SnGe3Si4C8 (R3m)

This crystal was derived from PbSiC2 (R3m; itself made from SiC by substitution) by replacing Pb by Sn, then replacing 75% of the Sn by Ge in an ordered pattern.

Structure relaxed by PBEsol in the program VASP. Also run on that structure: the hybrid HSE06@PBE (GPAW). Relaxed separately: the machine-learned potential PET-OMat-S.

Computing times, on virtual CPUs of a shared server
Method | k-points | One run
PBEsol (VASP) | 4×4×4 | not given
HSE06@PBE (GPAW) | 3×3×3 | 3.7 min on 2 CPUs
PET-OMat-S | n/a | under 1 s on 1 CPU
One run is the wall time to compute the 16-atom cell from scratch, at fixed geometry with those k-points, plus any analysis of its bands, orbitals and charges, which differs between methods.

The formation energy's elemental references include diamond-cubic C.

The crystal is trigonal (R3m). Its primitive cell in POSCAR format:
SnGe3Si4C8
1.0
6.3969 0 0
3.1985 -5.5399 0
-3.1985 1.8466 -5.229
C Si Ge Sn
8 4 3 1
Direct
0.9783 0.0026 0.9836
0.9967 0.4967 0.9901
0.5026 0.0026 0.9836
0.5026 0.4783 0.9836
0.0033 0.0033 0.5098
0.0033 0.5033 0.5098
0.5093 0.0093 0.5278
0.5033 0.5033 0.5098
0.8738 0.8768 0.6274
0.8754 0.3754 0.6262
0.3768 0.8768 0.6274
0.3768 0.3738 0.6274
0.8736 0.8754 0.1226
0.8736 0.3736 0.1226
0.3754 0.3736 0.1226
0.3752 0.8752 0.1257

Band gap (eV): PBEsol gives 1.19, HSE06@PBE gives 2.09
Formation energy (eV/atom): PBEsol gives 0.159, PET-OMat-S gives 0.167
Volume per atom (Å³): PBEsol gives 11.58, PET-OMat-S gives 11.83
Bulk modulus (GPa): PET-OMat-S gives 174
Harmonic-mean electron mass (m_e): PBEsol gives 0.330
Harmonic-mean hole mass (m_e): PBEsol gives 0.46

In PBEsol the gap is direct in this ordered cell; the valence edge is mainly C p.

At 0 K, PET-OMat-S finds no imaginary vibration at the zone centre. In PBEsol it is unstable against its elements.